Relaxed structures: La3InGe

Films of La3InGe with (110) faces were cut to different thicknesses. Each has the bulk's composition, and bare surfaces. Indices refer to the conventional cell of the ordered crystal (Fmmm). The in-plane lattice was held at the bulk's, and all atoms relaxed.

The (110) surface of La3InGe (Fmmm), 5.8 Å film, relaxed in r2SCAN:
20
Lattice="16.6872 0 0 0 6.0973 0 0 0 18.2088" pbc="T T F"
La 1.729 3.95 6.445
La 14.958 3.95 6.445
In 8.344 1.177 6.789
Ge 4.031 5.272 7.556
Ge 12.656 5.272 7.556
La 5.152 2.323 7.726
La 11.536 2.323 7.726
La 1.828 0.962 9.032
La 14.86 0.962 9.032
In 8.344 2.895 9.124
In 0 3.886 9.085
La 6.516 5.819 9.176
La 10.171 5.819 9.176
La 3.192 4.458 10.483
La 13.495 4.458 10.483
Ge 4.312 1.509 10.652
Ge 12.375 1.509 10.652
In 0 5.604 11.419
La 6.614 2.831 11.764
La 10.073 2.831 11.764

The (110) surface of La3InGe (Fmmm), 5.8 Å film, relaxed in PBEsol:
20
Lattice="16.4969 0 0 0 5.9868 0 0 0 18.2088" pbc="T T F"
La 1.667 3.76 6.602
La 14.829 3.76 6.602
In 8.248 1.009 6.721
Ge 3.965 5.192 7.551
Ge 12.532 5.192 7.551
La 5.053 2.274 7.738
La 11.444 2.274 7.738
In 8.248 2.873 8.945
La 1.814 0.912 9.063
La 14.683 0.912 9.063
La 6.434 5.745 9.145
La 10.063 5.745 9.145
In 0 3.785 9.264
La 3.195 4.384 10.471
La 13.302 4.384 10.471
Ge 4.284 1.466 10.658
Ge 12.213 1.466 10.658
In 0 5.648 11.488
La 6.581 2.898 11.607
La 9.916 2.898 11.607

The (110) surface of La3InGe (Fmmm), 8.7 Å film, relaxed in r2SCAN:
30
Lattice="16.6872 0 0 0 6.0973 0 0 0 21.1005" pbc="T T F"
La 1.68 3.905 6.582
La 15.007 3.905 6.582
In 8.344 1.379 6.709
Ge 4.079 5.218 7.477
Ge 12.608 5.218 7.477
La 5.15 2.328 7.614
La 11.537 2.328 7.614
La 1.787 0.805 8.837
La 14.9 0.805 8.837
In 8.344 2.939 9.093
La 6.562 5.908 9.164
La 10.126 5.908 9.164
In 0 3.647 9.381
Ge 4.276 1.472 10.55
Ge 12.411 1.472 10.55
La 3.272 4.521 10.55
La 13.415 4.521 10.55
In 0 5.394 11.72
La 6.562 3.133 11.936
La 10.126 3.133 11.936
In 8.344 0.005 12.008
La 1.787 2.139 12.263
La 14.9 2.139 12.263
La 5.15 0.616 13.486
La 11.537 0.616 13.486
Ge 4.079 3.823 13.623
Ge 12.608 3.823 13.623
In 8.344 1.564 14.391
La 1.68 5.136 14.518
La 15.007 5.136 14.518

The (110) surface of La3InGe (Fmmm), 8.7 Å film, relaxed in PBEsol:
30
Lattice="16.4969 0 0 0 5.9868 0 0 0 21.1005" pbc="T T F"
La 1.635 3.76 6.665
La 14.862 3.76 6.665
In 8.248 1.203 6.759
Ge 4.029 5.118 7.503
Ge 12.468 5.118 7.503
La 5.073 2.25 7.687
La 11.424 2.25 7.687
La 1.724 0.737 8.866
La 14.773 0.737 8.866
In 8.248 2.853 9.093
La 6.461 5.773 9.208
La 10.036 5.773 9.208
In 0 3.554 9.422
Ge 4.203 1.445 10.55
Ge 12.293 1.445 10.55
La 3.222 4.439 10.55
La 13.275 4.439 10.55
In 0 5.323 11.678
La 6.461 3.105 11.893
La 10.036 3.105 11.893
In 8.248 0.038 12.007
La 1.724 2.154 12.234
La 14.773 2.154 12.234
La 5.073 0.64 13.414
La 11.424 0.64 13.414
Ge 4.029 3.759 13.597
Ge 12.468 3.759 13.597
In 8.248 1.688 14.341
La 1.635 5.117 14.435
La 14.862 5.117 14.435

The (110) surface of La3InGe (Fmmm), 11.6 Å film, relaxed in r2SCAN:
40
Lattice="16.6872 0 0 0 6.0973 0 0 0 23.9922" pbc="T T F"
La 1.657 3.917 6.586
La 15.03 3.917 6.586
In 8.344 1.161 6.713
Ge 4.07 5.209 7.491
Ge 12.618 5.209 7.491
La 5.139 2.318 7.613
La 11.548 2.318 7.613
La 1.647 0.819 8.734
La 15.04 0.819 8.734
In 8.344 2.985 8.901
La 6.583 5.842 9.195
La 10.104 5.842 9.195
In 0 3.746 9.411
Ge 4.166 1.472 10.432
Ge 12.521 1.472 10.432
La 3.226 4.573 10.539
La 13.461 4.573 10.539
La 6.603 2.878 11.739
La 10.084 2.878 11.739
In 0 5.509 11.72
La 1.741 2.326 12.253
La 14.946 2.326 12.253
In 8.344 5.792 12.272
La 5.118 0.631 13.453
La 11.569 0.631 13.453
Ge 4.178 3.732 13.56
Ge 12.51 3.732 13.56
In 8.344 1.458 14.581
La 1.76 5.46 14.797
La 14.927 5.46 14.797
In 0 2.219 15.091
La 6.696 4.385 15.258
La 9.991 4.385 15.258
La 3.205 2.886 16.379
La 13.482 2.886 16.379
Ge 4.274 6.092 16.501
Ge 12.413 6.092 16.501
In 0 4.043 17.28
La 6.686 1.287 17.406
La 10.001 1.287 17.406

The (110) surface of La3InGe (Fmmm), 11.6 Å film, relaxed in PBEsol:
40
Lattice="16.4969 0 0 0 5.9868 0 0 0 23.9922" pbc="T T F"
La 1.638 3.776 6.71
La 14.859 3.776 6.71
In 8.248 0.965 6.777
Ge 4.03 5.125 7.565
Ge 12.467 5.125 7.565
La 5.061 2.254 7.684
La 11.436 2.254 7.684
La 1.609 0.767 8.803
La 14.888 0.767 8.803
In 8.248 2.905 8.886
La 6.496 5.725 9.294
La 10.001 5.725 9.294
In 0 3.64 9.481
Ge 4.11 1.44 10.467
Ge 12.387 1.44 10.467
La 3.182 4.468 10.568
La 13.315 4.468 10.568
La 6.546 2.84 11.73
La 9.951 2.84 11.73
In 0 5.397 11.735
La 1.702 2.269 12.262
La 14.795 2.269 12.262
In 8.248 5.7 12.257
La 5.066 0.641 13.424
La 11.431 0.641 13.424
Ge 4.138 3.67 13.525
Ge 12.359 3.67 13.525
In 8.248 1.47 14.511
La 1.752 5.371 14.698
La 14.745 5.371 14.698
In 0 2.205 15.107
La 6.639 4.343 15.189
La 9.858 4.343 15.189
La 3.187 2.856 16.308
La 13.309 2.856 16.308
Ge 4.219 5.971 16.427
Ge 12.278 5.971 16.427
In 0 4.145 17.215
La 6.611 1.334 17.282
La 9.886 1.334 17.282
